Magnetic moments of DyNiO3 (Pnma)

The starting structure is Materials Project mp-19265.

Method
VASP relaxed the atoms and the lattice in PBE+U, with PBE PAW potentials (O, Ni_pv, Dy_3), a 520 eV cutoff, Gaussian smearing of 0.05 eV, U = 6.2 eV on Ni d and 4×3×5 k-points along the computed cell's own vectors. r2SCAN was run once at that geometry, with no U, from the same starting spins. The spins are collinear and spin–orbit coupling is left out, so no moment has an orbital part. An atom's moment is the part within a sphere round it, so the atoms' moments needn't add up to the cell's. In a test, such moments on V to Ni lay typically 0.2 to 0.4 μB from measured ordered moments. In a test, a search of spin orders like the one below ended with antiparallel spins for three in four known antiferromagnets, and with parallel ones for seven in eight ferromagnets.

Computing times, on virtual CPUs of a shared server
Method | k-points | Work | Runs | Total CPU time
PBE+U (VASP) | 4×3×5 | 1 cell of 20 atoms, relaxed | 14 | 8.6 h
r2SCAN (VASP) | 4×3×5 | 1 cell of 20 atoms, fixed geometry | 1 | 34 min
A total includes any relaxation, mostly from another method's geometry, and further runs for band edges, spin states, other properties or references, whose cells and meshes can differ.

The 4f electrons of Dy are frozen in the core, as in Dy³⁺, so no computed moment includes theirs. By Hund's rules the free ion has 10 μB, from spin and orbit together, and a crystal's field can lower that. In a metal, r2SCAN tends to overstate moments. The PBE+U formation energy is against the pure elements, each relaxed by the same method but with no U on Ni. It includes the fitted corrections of Wang et al. (2021) that the Materials Project uses: −0.687 eV for each O and −2.541 eV for each Ni. In a test on known compounds, such values lay typically 0.05 eV per atom from measured enthalpies, and over 0.18 in one case of ten. It doesn't show whether the crystal is stable against other compounds.

Results
Net spin moment of the 20-atom cell, without the 4f electrons of Dy: PBE+U gives 4.00 μB, r2SCAN gives 4.00 μB
Formation energy: PBE+U gives −2.522 eV/atom
Volume: PBE+U gives 10.94 Å³ per atom

In PBE+U the state given has parallel spins, and no gap or one of under 0.1 eV. Its spins started with sizes of 3 μB on Ni. The crystal was first relaxed from a start with parallel spins, and two other patterns of signs were then tried at that geometry. The first state is the one given. The nearest other had antiparallel spins that cancel, and lay 75 meV per atom of Ni above it. An order that wasn't tried may lie lower. The relaxation kept the symmetry of the atoms and their starting spins. Any distortions of under 0.02 Å were then averaged out.

Structure
The crystal is orthorhombic, Pnma (No. 62), with a = 5.606 Å, b = 7.486 Å, c = 5.215 Å. These and the sites are of the conventional cell, and the computed one has 20 atoms.

Element | Site | Position | Spin moment in PBE+U, without the 4f electrons of Dy (μB) | Spin moment in r2SCAN, without the 4f electrons of Dy (μB)
O | 8d | 0.3064, 0.0525, 0.1956 | −0.11 | 0.00
O | 4c | 0.0314, 3/4, 0.1051 | −0.12 | −0.01
Ni | 4a | 0, 0, 0 | 1.39 | 0.99
Dy | 4c | 0.0772, 1/4, 0.4788 | 0.01 | 0.01